Relaxed structures from a DFT study of Ta on Mg's site in MgF2 (P42/mnm)

They can include metastable forms and reference structures, such as a clean host or a free molecule. Learned potentials proposed many of the starting structures, and made any amorphous part.

A periodic cell (F52Mg25Ta, charge -1, net moment 2 μB), relaxed in DD-RSH-CAM:
78
Lattice="9.2388 0 -3.0447 0 4.6194 -9.1341 4.6194 9.2388 0" pbc="T T T"
Ta 13.791 13.743 -12.013
F 8.329 10.121 -10.676
Mg 11.887 11.854 -10.677
F 10.179 12.966 -10.663
Mg 6.965 6.995 -10.633
F 10.159 8.347 -10.649
F 8.567 5.918 -10.472
F 7.866 12.43 -9.181
Mg 4.648 4.604 -9.137
Mg 9.211 4.58 -9.13
F 6.049 6.032 -9.145
F 1.483 6.079 -9.093
F 10.676 6.082 -9.08
F 3.237 7.839 -9.14
F 7.78 7.943 -9.08
Mg 4.609 9.261 -9.137
Mg 9.267 9.278 -9.145
F 6.06 10.625 -9.126
F 10.645 10.651 -9.113
F 7.796 3.233 -8.818
F 5.468 3.691 -7.58
F 3.768 5.55 -7.609
F 8.323 5.541 -7.589
Mg 2.33 6.939 -7.578
Mg 6.92 6.935 -7.617
Mg 11.537 6.936 -7.642
F 5.505 8.332 -7.609
F 10.122 8.356 -7.604
F 3.712 10.132 -7.618
F 12.932 10.097 -7.6
F 8.339 10.173 -7.606
Mg 11.464 11.472 -7.557
Mg 6.965 11.593 -7.603
F 1.386 4.039 -7.436
F 10.587 5.953 -6.188
Mg 4.612 4.611 -6.08
Mg 9.181 4.56 -6.114
F 6.029 6.009 -6.085
F 3.236 7.846 -6.088
F 7.785 7.843 -6.098
Mg 9.181 9.234 -6.094
Mg 4.611 9.259 -6.101
F 6.025 10.662 -6.098
F 3.298 3.141 -6.016
F 7.786 3.179 -6.046
F 10.578 10.626 -6.041
Mg 11.398 6.786 -4.692
F 12.857 10.091 -4.676
F 5.523 3.708 -4.553
F 10.14 3.696 -4.588
F 3.72 5.509 -4.569
F 8.345 5.516 -4.587
Mg 6.931 6.915 -4.572
F 5.527 8.326 -4.59
F 10.018 8.266 -4.632
Mg 2.301 2.286 -4.549
Mg 6.904 2.292 -4.542
F 0.909 3.685 -4.545
F 8.309 10.114 -4.533
F 12.285 7.848 -3.51
F 7.825 3.24 -3.07
Mg 4.616 4.601 -3.054
F 6.042 5.98 -3.072
F 10.638 5.994 -3.095
F 3.164 7.773 -3.12
Mg 4.577 9.179 -3.074
F 1.393 1.373 -3.025
F 6.03 1.412 -3.013
F 3.219 3.182 -3.04
Mg 9.275 4.623 -3.044
F 7.828 7.809 -3.044
Mg 9.262 9.197 -3.046
F 3.683 5.463 -1.57
F 5.462 8.184 -1.646
F 3.725 0.884 -1.526
Mg 2.326 2.3 -1.516
F 5.529 3.729 -1.522
Mg 6.937 6.885 -1.534
